Relaxed structures: Sr2NbTiO6

In Sr2NbTiO6, a fraction x of the Sr atoms was replaced by Ca. Every composition used one cell of 10 atoms with 2 of these sites, and the atoms and the lattice relaxed.

Sr2NbTiO6 (P4/mmm), relaxed in PBEsol (VASP):
{"group": "P4/mmm", "cell": {"a": 5.593, "c": 3.971}, "sites": [["Nb", "1c", 0.5, 0.5, 0], ["O", "1b", 0, 0, 0.5], ["O", "1d", 0.5, 0.5, 0.5], ["O", "4j", 0.2489, 0.2489, 0], ["Sr", "2e", 0, 0.5, 0.5], ["Ti", "1a", 0, 0, 0]]}

SrCaNbTiO6 (Pmmm), unstable to distortion according to a learned potential, relaxed in PBE (SIESTA):
{"group": "Pmmm", "cell": {"a": 3.993, "b": 5.621, "c": 5.628}, "sites": [["Ca", "1d", 0.5, 0, 0.5], ["Nb", "1g", 0, 0.5, 0.5], ["O", "1b", 0.5, 0, 0], ["O", "1h", 0.5, 0.5, 0.5], ["O", "4u", 0, 0.2465, 0.2506], ["Sr", "1f", 0.5, 0.5, 0], ["Ti", "1a", 0, 0, 0]]}

Ca2NbTiO6 (P4/mmm), unstable to distortion according to a learned potential, relaxed in PBEsol (VASP):
{"group": "P4/mmm", "cell": {"a": 5.529, "c": 3.928}, "sites": [["Ca", "2e", 0, 0.5, 0.5], ["Nb", "1c", 0.5, 0.5, 0], ["O", "1b", 0, 0, 0.5], ["O", "1d", 0.5, 0.5, 0.5], ["O", "4j", 0.2483, 0.2483, 0], ["Ti", "1a", 0, 0, 0]]}

Ca2NbTiO6 (P4/mmm), unstable to distortion according to a learned potential, relaxed in PBE (SIESTA):
{"group": "P4/mmm", "cell": {"a": 5.59, "c": 3.97}, "sites": [["Ca", "2e", 0, 0.5, 0.5], ["Nb", "1c", 0.5, 0.5, 0], ["O", "1b", 0, 0, 0.5], ["O", "1d", 0.5, 0.5, 0.5], ["O", "4j", 0.2482, 0.2482, 0], ["Ti", "1a", 0, 0, 0]]}
